Crystal record: Zr5TaSi4 (P4/m)

The starting structure is a calculated one, made by putting other elements into a structure from the Materials Project or the Crystallography Open Database and relaxing it with the learned potential PET-OMat.

We optimised the atoms and lattice with plane-wave r2SCAN, keeping the symmetry. For comparison we relaxed it with the hybrid HSE06 and PBEsol.

Computing times, on virtual CPUs of a shared AMD EPYC server
Method | k-points | One run
r2SCAN | 5×5×9 | 49 s on 1 CPU
PBEsol | 5×5×9 | 24 s on 1 CPU
r2SCAN+SOC | 5×5×9 | 92 s on 1 CPU
HSE06 | 5×5×9 | 43 s on 6 CPUs
HISS | 5×5×9 | 56 s on 6 CPUs
One run is the wall time to compute the 10-atom cell from scratch, at fixed geometry with those k-points, plus any analysis of its bands, orbitals and charges, which differs between methods.

The resistivity is only the part that phonons cause in a perfect, ordered crystal, by the Boltzmann equation with harmonic phonons and no thermal expansion. In tests, half of 74 compounds measured 1.1 to 2 times r2SCAN's value, or 1.2 to 2.1 times PBEsol's, in part from their defects. A quarter measured more, carbides often several times as much, and a few about a third less than was computed. Spin-orbit coupling is left out, and can matter with Ta: in tests with Ta, W, Re, Ir and Pt, leaving it out put the resistivity 4 to 36% low. The mean over directions is the inverse of the mean conductivity, and is near a polycrystal's value. HSE06 tends to make a metal's bands too wide and its moments too large, so a GGA is often nearer to measurement.

Tetragonal, P4/m (No. 83), with a = 6.976 Å, c = 3.733 Å
Si 4j (0.379, 0.126, 0)
Zr 1a (0, 0, 0), 4k (0.180, 0.330, 1/2)
Ta 1c (1/2, 1/2, 0)

Formation energy (eV/atom): r2SCAN gives −0.905, HSE06 gives −0.952, PBEsol gives −0.928
Volume per atom (Å³): r2SCAN gives 18.17, HSE06 gives 18.03, PBEsol gives 17.71
Resistivity from phonons at 300 K (mean over directions), in μΩ cm: r2SCAN gives 23.7, PBEsol gives 21.8
Bulk modulus (GPa): PBEsol gives 154

It has no band gap in r2SCAN, and the states at the Fermi level are mainly Zr d. It has none in HSE06 or HISS either.

At 0 K, r2SCAN finds no imaginary vibration in a supercell of 160 atoms.